Computed properties of CeTi2B2 (I4/mmm)

CeTi2B2 was derived from LaMn2B2 (I4/mmm) by replacing Mn by Ti, then replacing La by Ce.

r2SCAN: meta-GGA DFT (VASP), gave the structure
HSE06: hybrid DFT (VASP), at the r2SCAN geometry
PBEsol: plane-wave DFT (VASP), relaxed for itself
RPA@r2SCAN: random-phase approximation (VASP), at the r2SCAN geometry

Computing times, on virtual CPUs of a shared Intel Xeon server
Method | k-points | One run
r2SCAN (VASP) | 10×10×10 | not given
r2SCAN (GPAW) | 10×10×10 | 2.5 min on 8 CPUs
PBEsol (VASP) | 10×10×10 | not given
revTPSS (VASP) | 10×10×10 | not given
HSE06 (VASP) | 8×8×8 | not given
RPA@r2SCAN (VASP) | n/a | not given
One run is the wall time to compute the 5-atom cell from scratch, at fixed geometry with those k-points, plus any analysis of its bands, orbitals and charges, which differs between methods. HSE06 (VASP) takes its exact exchange from every second k-point along each axis. The RPA's time for a cell covers about twenty starts of its program, on the primitive cell and several k-meshes, which count as one run.

The RPA's numerical error is about 5 meV per atom in a crystal with a clear gap and 15 in one without, or at times three times that, so it doesn't resolve smaller differences. HSE06 tends to make a metal's bands too wide and its moments too large, so a GGA is often nearer to measurement. The density of states is a broadened average over interpolated bands, and can be 20% or more from the value at the Fermi level itself.

The crystal is tetragonal (I4/mmm). Its primitive cell in POSCAR format:
CeTi2B2
1.0
3.7928 0 0
0 3.7928 0
-1.8964 1.8964 5.0067
B Ti Ce
2 2 1
Direct
0.4104 0.5896 0.8208
0.5896 0.4104 0.1792
0.25 0.25 0.5
0.75 0.75 0.5
0 0 0

Formation energy (eV/atom): r2SCAN gives −0.268, PBEsol gives −0.262, RPA@r2SCAN gives −0.308
Volume per atom (Å³): r2SCAN gives 14.41, PBEsol gives 13.89
Density of states at E_F (states/eV per atom): r2SCAN gives 1.17, HSE06 gives 0.83, PBEsol gives 1.19

It has no band gap in r2SCAN, and the states at the Fermi level are mainly Ti d and Ce f. It has none in HSE06 either.

At 0 K, the machine-learned potential MACE-MPA-0 finds no imaginary vibration in a supercell of 40 atoms.